Relaxed structures: ZrNiSi

Films of ZrNiSi with (100) faces were cut to different thicknesses. Each has the bulk's composition, and bare surfaces. Indices refer to the conventional cell of the ordered crystal (Imm2). The in-plane lattice was held at the bulk's, and all atoms relaxed.

ZrNiSi (Imm2), relaxed in PBEsol:
{"group": "Imm2", "cell": {"a": 3.92, "b": 6.561, "c": 6.857}, "sites": [["Ni", "4d", 0, 0.1996, 0.6351], ["Si", "4d", 0, 0.2792, 0.3055], ["Zr", "2a", 0, 0, 0.0007], ["Zr", "2b", 0, 0.5, 0.931]]}

The (100) surface of ZrNiSi (Imm2), 3.9 Å film, relaxed in r2SCAN:
12
Lattice="6.6577 0 0 0 6.8704 0 0 0 14.9605" pbc="T T F"
Si 1.264 1.433 6.366
Si 5.393 1.433 6.366
Zr 3.329 3.488 6.551
Ni 1.355 5.919 6.551
Ni 5.303 5.919 6.551
Zr 0 3.703 7.16
Zr 3.329 0.268 7.8
Zr 0 0.052 8.41
Ni 1.974 2.484 8.41
Ni 4.684 2.484 8.41
Si 2.064 4.868 8.595
Si 4.593 4.868 8.595

The (100) surface of ZrNiSi (Imm2), 3.9 Å film, relaxed in PBEsol:
12
Lattice="6.5612 0 0 0 6.8572 0 0 0 14.9605" pbc="T T F"
Si 1.266 1.432 6.355
Si 5.295 1.432 6.355
Ni 1.345 5.9 6.545
Ni 5.217 5.9 6.545
Zr 3.281 3.497 6.561
Zr 0 3.69 7.147
Zr 3.281 0.262 7.813
Zr 0 0.069 8.4
Ni 1.936 2.472 8.416
Ni 4.625 2.472 8.416
Si 2.015 4.861 8.606
Si 4.547 4.861 8.606

The (100) surface of ZrNiSi (Imm2), 5.9 Å film, relaxed in r2SCAN:
18
Lattice="6.6577 0 0 0 6.8704 0 0 0 16.921" pbc="T T F"
Si 1.277 1.371 6.411
Si 5.381 1.371 6.411
Zr 0 3.923 6.607
Ni 2.019 5.982 6.607
Ni 4.638 5.982 6.607
Zr 3.329 3.349 6.69
Zr 3.329 0.455 8.46
Ni 1.33 2.479 8.46
Ni 5.328 2.479 8.46
Si 1.824 4.743 8.46
Si 4.833 4.743 8.46
Zr 0 6.833 8.46
Zr 3.329 3.349 10.23
Zr 0 3.923 10.314
Ni 2.019 5.982 10.314
Ni 4.638 5.982 10.314
Si 1.277 1.371 10.51
Si 5.381 1.371 10.51

The (100) surface of ZrNiSi (Imm2), 5.9 Å film, relaxed in PBEsol:
18
Lattice="6.5612 0 0 0 6.8572 0 0 0 16.921" pbc="T T F"
Si 1.271 1.369 6.425
Si 5.29 1.369 6.425
Zr 0 3.933 6.608
Ni 1.994 5.963 6.608
Ni 4.567 5.963 6.608
Zr 3.281 3.334 6.68
Zr 3.281 0.481 8.46
Ni 1.303 2.476 8.46
Ni 5.258 2.476 8.46
Si 1.82 4.728 8.46
Si 4.741 4.728 8.46
Zr 0 6.808 8.46
Zr 3.281 3.334 10.241
Zr 0 3.933 10.313
Ni 1.994 5.963 10.312
Ni 4.567 5.963 10.312
Si 1.271 1.369 10.496
Si 5.29 1.369 10.496

The (100) surface of ZrNiSi (Imm2), 7.8 Å film, relaxed in r2SCAN:
24
Lattice="6.6577 0 0 0 6.8704 0 0 0 18.8814" pbc="T T F"
Si 1.265 1.371 6.421
Si 5.393 1.371 6.421
Zr 0 3.906 6.612
Ni 2 5.982 6.579
Ni 4.658 5.982 6.579
Zr 3.329 3.351 6.683
Zr 3.329 0.472 8.396
Ni 1.316 2.49 8.487
Ni 5.342 2.49 8.487
Si 1.826 4.761 8.463
Si 4.832 4.761 8.463
Zr 0 6.856 8.539
Zr 3.329 3.42 10.343
Si 1.503 1.326 10.419
Si 5.155 1.326 10.419
Ni 2.013 5.925 10.394
Ni 4.644 5.925 10.394
Zr 0 3.908 10.485
Zr 0 6.786 12.199
Zr 3.329 0.47 12.269
Ni 1.329 2.547 12.302
Ni 5.328 2.547 12.302
Si 2.064 4.806 12.46
Si 4.594 4.806 12.46

The (100) surface of ZrNiSi (Imm2), 7.8 Å film, relaxed in PBEsol:
24
Lattice="6.5612 0 0 0 6.8572 0 0 0 18.8814" pbc="T T F"
Si 1.256 1.372 6.432
Si 5.305 1.372 6.432
Zr 0 3.919 6.619
Ni 1.972 5.962 6.59
Ni 4.589 5.962 6.59
Zr 3.281 3.339 6.685
Zr 3.281 0.491 8.397
Ni 1.291 2.488 8.488
Ni 5.271 2.488 8.488
Si 1.825 4.744 8.477
Si 4.736 4.744 8.477
Zr 0 6.825 8.516
Si 1.456 1.315 10.404
Si 5.106 1.315 10.404
Zr 3.281 3.397 10.365
Ni 1.99 5.917 10.393
Ni 4.571 5.917 10.393
Zr 0 3.92 10.485
Zr 0 6.768 12.196
Zr 3.281 0.49 12.263
Ni 1.308 2.533 12.292
Ni 5.253 2.533 12.292
Si 2.025 4.8 12.45
Si 4.536 4.8 12.45

The (100) surface of ZrNiSi (Imm2), 9.8 Å film, relaxed in r2SCAN:
30
Lattice="6.6577 0 0 0 6.8704 0 0 0 20.8419" pbc="T T F"
Si 1.273 1.376 6.406
Si 5.385 1.376 6.406
Zr 0 3.905 6.648
Ni 1.982 5.98 6.582
Ni 4.676 5.98 6.582
Zr 3.329 3.361 6.675
Zr 3.329 0.449 8.38
Ni 1.339 2.489 8.471
Ni 5.318 2.489 8.471
Si 1.844 4.767 8.48
Si 4.814 4.767 8.48
Zr 0 6.858 8.502
Si 1.521 1.326 10.421
Si 5.137 1.326 10.421
Zr 3.329 3.43 10.421
Zr 0 3.907 10.421
Ni 2.014 5.945 10.421
Ni 4.643 5.945 10.421
Zr 0 6.858 12.34
Ni 1.339 2.489 12.37
Ni 5.318 2.489 12.37
Si 1.844 4.767 12.362
Si 4.814 4.767 12.362
Zr 3.329 0.449 12.462
Zr 3.329 3.361 14.167
Zr 0 3.905 14.194
Ni 1.982 5.98 14.26
Ni 4.676 5.98 14.26
Si 1.273 1.376 14.436
Si 5.385 1.376 14.436

The (100) surface of ZrNiSi (Imm2), 9.8 Å film, relaxed in PBEsol:
30
Lattice="6.5612 0 0 0 6.8572 0 0 0 20.8419" pbc="T T F"
Si 1.263 1.377 6.423
Si 5.299 1.377 6.423
Ni 1.959 5.962 6.592
Ni 4.603 5.962 6.592
Zr 3.281 3.347 6.683
Zr 0 3.92 6.651
Zr 3.281 0.466 8.388
Ni 1.312 2.487 8.479
Ni 5.249 2.487 8.479
Si 1.839 4.753 8.493
Si 4.722 4.753 8.493
Zr 0 6.831 8.495
Si 1.466 1.317 10.421
Si 5.095 1.317 10.421
Zr 3.281 3.397 10.421
Zr 0 3.913 10.421
Ni 1.991 5.936 10.421
Ni 4.57 5.936 10.421
Si 1.839 4.753 12.349
Si 4.722 4.753 12.349
Zr 0 6.831 12.347
Ni 1.312 2.487 12.363
Ni 5.249 2.487 12.363
Zr 3.281 0.466 12.454
Zr 3.281 3.347 14.159
Zr 0 3.92 14.191
Ni 1.959 5.962 14.25
Ni 4.603 5.962 14.25
Si 1.263 1.377 14.419
Si 5.299 1.377 14.419
